Relaxed structures: Ba4SrAu

Films of Ba4SrAu with (010) faces were cut to different thicknesses. Each has the bulk's composition, and bare surfaces. Indices refer to the conventional cell of the ordered crystal (P21/m). The in-plane lattice was held at the bulk's, and all atoms relaxed.

Ba4SrAu (P21/m), relaxed in r2SCAN+D3(BJ)-ATM:
{"group": "P2_1/m", "cell": {"a": 7.048, "b": 8.673, "c": 10.574, "beta": 101.11}, "sites": [["Au", "2e", 0.3772, 0.75, 0.0438], ["Ba", "2e", 0.0996, 0.25, 0.0438], ["Ba", "2e", 0.219, 0.75, 0.3309], ["Ba", "4f", 0.3567, 0.5176, 0.7933], ["Sr", "2e", 0.2154, 0.25, 0.4353]]}

The (010) surface of Ba4SrAu (P21/m), 4.2 Å film, relaxed in r2SCAN:
6
Lattice="10.6663 0.0264 0 -1.3904 6.98 0 0 0 16.9501" pbc="T T F"
Ba 1.383 4.735 6.383
Ba 10.325 1.248 8.475
Sr 4.124 1.294 8.475
Ba 6.526 4.725 8.475
Au 9.719 4.71 8.475
Ba 1.383 4.735 10.567

The (010) surface of Ba4SrAu (P21/m), 4.2 Å film, relaxed in PBEsol:
6
Lattice="10.4672 0.0018 0 -1.3801 6.8152 0 0 0 16.9501" pbc="T T F"
Ba 1.365 4.604 6.421
Sr 4.025 1.22 8.475
Ba 10.136 1.202 8.475
Ba 6.367 4.604 8.475
Au 9.529 4.623 8.475
Ba 1.365 4.604 10.53

The (010) surface of Ba4SrAu (P21/m), 4.2 Å film, relaxed in r2SCAN+D3(BJ)-ATM:
6
Lattice="10.5779 0.0268 0 -1.3784 6.9133 0 0 0 16.9501" pbc="T T F"
Ba 1.389 4.682 6.379
Ba 10.22 1.241 8.475
Sr 4.115 1.258 8.475
Ba 6.435 4.698 8.475
Au 9.636 4.685 8.475
Ba 1.389 4.682 10.571

The (010) surface of Ba4SrAu (P21/m), 8.4 Å film, relaxed in r2SCAN:
12
Lattice="10.6663 0.0264 0 -1.3904 6.98 0 0 0 21.1259" pbc="T T F"
Ba 0.168 4.713 6.455
Sr 4.041 1.456 8.147
Ba 6.076 5.351 8.359
Ba -0.021 1.135 8.947
Au 9.275 4.707 9.168
Ba 1.886 4.617 10.282
Ba 7.39 2.39 10.844
Au 0.001 2.299 11.958
Ba 9.297 5.872 12.179
Ba 3.2 1.656 12.767
Sr 5.235 5.551 12.979
Ba 9.108 2.294 14.671

The (010) surface of Ba4SrAu (P21/m), 8.4 Å film, relaxed in PBEsol:
12
Lattice="10.4672 0.0018 0 -1.3801 6.8152 0 0 0 21.1259" pbc="T T F"
Ba 0.213 4.613 6.516
Sr 4.001 1.462 8.108
Ba 5.963 5.244 8.566
Ba 0.07 1.116 8.968
Au 9.114 4.521 9.195
Ba 1.825 4.595 10.257
Ba 7.262 2.222 10.869
Au -0.027 2.296 11.931
Ba 9.017 5.701 12.158
Ba 3.124 1.573 12.56
Sr 5.086 5.355 13.018
Ba 8.874 2.204 14.61

The (010) surface of Ba4SrAu (P21/m), 8.4 Å film, relaxed in r2SCAN+D3(BJ)-ATM:
12
Lattice="10.5779 0.0268 0 -1.3784 6.9133 0 0 0 21.1259" pbc="T T F"
Ba 0.204 4.664 6.456
Sr 4.006 1.446 8.128
Ba 6.023 5.3 8.333
Ba -0.028 1.131 8.954
Au 9.208 4.645 9.164
Ba 1.905 4.583 10.288
Ba 7.294 2.358 10.838
Au -0.009 2.295 11.962
Ba 9.228 5.809 12.171
Ba 3.177 1.64 12.792
Sr 5.193 5.494 12.998
Ba 8.995 2.276 14.67

The (010) surface of Ba4SrAu (P21/m), 12.5 Å film, relaxed in r2SCAN:
18
Lattice="10.6663 0.0264 0 -1.3904 6.98 0 0 0 25.3018" pbc="T T F"
Ba 0.014 4.348 6.679
Sr 4.048 1.509 7.776
Ba 6.305 5.564 8.043
Au 9.361 4.735 9.449
Ba 0.282 1.032 9.659
Ba 2.17 4.692 10.285
Ba 7.347 2.404 10.461
Ba 3.647 1.489 12.651
Au 0.548 2.417 12.651
Ba 9.552 5.281 12.651
Sr 5.647 5.705 12.651
Ba 7.347 2.404 14.841
Ba 2.17 4.692 15.017
Ba 0.282 1.032 15.643
Au 9.361 4.735 15.853
Ba 6.305 5.564 17.259
Sr 4.048 1.509 17.526
Ba 0.014 4.348 18.622

The (010) surface of Ba4SrAu (P21/m), 12.5 Å film, relaxed in PBEsol:
18
Lattice="10.4672 0.0018 0 -1.3801 6.8152 0 0 0 25.3018" pbc="T T F"
Ba 0.096 4.36 6.792
Sr 4.036 1.476 8.044
Ba 6.2 5.364 8.265
Au 9.228 4.574 9.518
Ba 0.29 1.037 9.633
Ba 2.055 4.582 10.384
Ba 7.297 2.265 10.625
Ba 3.466 1.442 12.651
Au 0.261 2.257 12.651
Ba 9.294 5.29 12.651
Sr 5.417 5.45 12.651
Ba 7.297 2.265 14.677
Ba 2.055 4.582 14.918
Ba 0.29 1.037 15.669
Au 9.228 4.574 15.784
Ba 6.2 5.364 17.036
Sr 4.036 1.476 17.257
Ba 0.096 4.36 18.51

The (010) surface of Ba4SrAu (P21/m), 12.5 Å film, relaxed in r2SCAN+D3(BJ)-ATM:
18
Lattice="10.5779 0.0268 0 -1.3784 6.9133 0 0 0 25.3018" pbc="T T F"
Ba 0.103 4.376 6.663
Sr 4.064 1.501 7.829
Ba 6.272 5.471 8.076
Au 9.346 4.669 9.445
Ba 0.256 1.045 9.59
Ba 2.169 4.686 10.278
Ba 7.322 2.366 10.535
Ba 3.51 1.515 12.651
Au 0.201 2.152 12.651
Ba 9.462 5.314 12.651
Sr 5.564 5.65 12.651
Ba 7.322 2.366 14.766
Ba 2.169 4.686 15.024
Ba 0.256 1.045 15.712
Au 9.346 4.669 15.857
Ba 6.272 5.471 17.226
Sr 4.064 1.501 17.473
Ba 0.103 4.376 18.639

The (010) surface of Ba4SrAu (P21/m), 16.7 Å film, relaxed in r2SCAN:
24
Lattice="10.6663 0.0264 0 -1.3904 6.98 0 0 0 29.4777" pbc="T T F"
Ba -0.396 5.038 6.438
Sr 3.635 1.855 7.896
Ba 5.697 5.776 8.332
Ba 10.257 1.548 9.05
Au 8.842 5.128 9.23
Ba 1.443 4.983 10.182
Ba 6.991 2.773 10.807
Au -0.34 2.859 12.144
Ba 8.788 6.299 12.322
Ba 2.91 1.768 12.489
Sr 4.732 5.715 13.053
Ba 8.295 2.408 14.657
Ba 0.981 4.598 14.821
Sr 4.544 1.291 16.425
Ba 6.366 5.239 16.989
Ba 0.488 0.707 17.156
Au 9.616 4.147 17.333
Ba 2.285 4.234 18.67
Ba 7.833 2.024 19.295
Au 0.434 1.878 20.248
Ba -0.981 5.458 20.427
Ba 3.579 1.23 21.146
Sr 5.641 5.151 21.582
Ba 9.672 1.968 23.04

The (010) surface of Ba4SrAu (P21/m), 16.7 Å film, relaxed in PBEsol:
24
Lattice="10.4672 0.0018 0 -1.3801 6.8152 0 0 0 29.4777" pbc="T T F"
Ba -0.328 4.878 6.7
Sr 3.643 1.782 8.135
Ba 5.625 5.598 8.625
Ba -0.284 1.423 9.253
Au 8.718 4.903 9.449
Ba 1.442 4.851 10.366
Ba 6.906 2.576 10.948
Au -0.316 2.712 12.27
Ba 2.887 1.637 12.502
Ba 8.57 6.077 12.493
Sr 4.658 5.481 13.118
Ba 8.055 2.381 14.712
Ba 1.032 4.436 14.765
Sr 4.429 1.336 16.36
Ba 0.518 0.74 16.985
Ba 6.2 5.18 16.976
Au 9.403 4.105 17.208
Ba 2.181 4.241 18.529
Ba 7.646 1.966 19.112
Au 0.369 1.914 20.029
Ba 9.371 5.394 20.225
Ba 3.462 1.219 20.853
Sr 5.444 5.035 21.343
Ba 9.415 1.939 22.777

The (010) surface of Ba4SrAu (P21/m), 16.7 Å film, relaxed in r2SCAN+D3(BJ)-ATM:
24
Lattice="10.5779 0.0268 0 -1.3784 6.9133 0 0 0 29.4777" pbc="T T F"
Ba -0.367 4.975 6.467
Sr 3.606 1.838 7.904
Ba 5.644 5.717 8.354
Ba 10.162 1.535 9.082
Au 8.781 5.06 9.263
Ba 1.467 4.942 10.204
Ba 6.909 2.735 10.834
Au -0.331 2.838 12.162
Ba 8.733 6.24 12.35
Ba 2.907 1.751 12.499
Sr 4.707 5.656 13.074
Ba 8.209 2.39 14.653
Ba 0.991 4.55 14.824
Sr 4.493 1.284 16.404
Ba 6.293 5.189 16.978
Ba 0.466 0.7 17.127
Au 9.531 4.102 17.316
Ba 2.291 4.205 18.644
Ba 7.733 1.999 19.274
Au 0.418 1.88 20.214
Ba -0.963 5.406 20.395
Ba 3.556 1.223 21.123
Sr 5.594 5.102 21.574
Ba 9.566 1.966 23.01
